Crystal record: In2SbI (P63mc)

The starting structure is that of GaSe (P6_3/mmc), with Se replaced by equal parts of Sb and I and Ga replaced by In in one ordered arrangement.

PBE+D3(BJ): plane-wave DFT (VASP), gave the structure
HSE06: hybrid DFT (PySCF), at the PBE+D3(BJ) geometry
PET-OMat-S+D3(BJ): machine-learned potential, relaxed for itself

Computing times, on virtual CPUs of a shared server
Method | k-points | One run
PBE+D3(BJ) (VASP) | 6×6×2 | not given
HSE06 (PySCF) | 4×4×1 | 43 min on 1 CPU
PET-OMat-S+D3(BJ) | n/a | under 1 s on 1 CPU
One run is the wall time to compute the 8-atom cell from scratch, at fixed geometry with those k-points, plus any analysis of its bands, orbitals and charges, which differs between methods.

Spin-orbit coupling is left out of the properties listed below, though the crystal holds I. The formation energy's elemental references include the I2 molecule.

The crystal is hexagonal (P63mc). Its primitive cell in JSON:
{"lattice_angstrom": [[-2.2962, 3.9771, 0.0], [-2.2962, -3.9771, 0.0], [0.0, 0.0, 17.5626]], "species": ["In", "In", "In", "In", "Sb", "Sb", "I", "I"], "fractional": [[0.3333, 0.6667, 0.1534], [0.6667, 0.3333, 0.6534], [0.6667, 0.3333, 0.8235], [0.3333, 0.6667, 0.3235], [0.3333, 0.6667, 0.6033], [0.6667, 0.3333, 0.1033], [0.6667, 0.3333, 0.4198], [0.3333, 0.6667, 0.9198]]}

At 0 K, PBE+D3(BJ) finds a vibration that is very soft or unstable.

Method | Band gap (eV) | Formation energy (eV/atom) | Volume per atom (Å³) | Bulk modulus (GPa)
PBE+D3(BJ) | 0.48 | −0.131 | 40.10 | n/a
HSE06 | 0.80 | n/a | n/a | n/a
PET-OMat-S+D3(BJ) | n/a | −0.134 | 40.04 | 17

In PBE+D3(BJ) the gap is indirect; the valence edge is mainly Sb p and In p.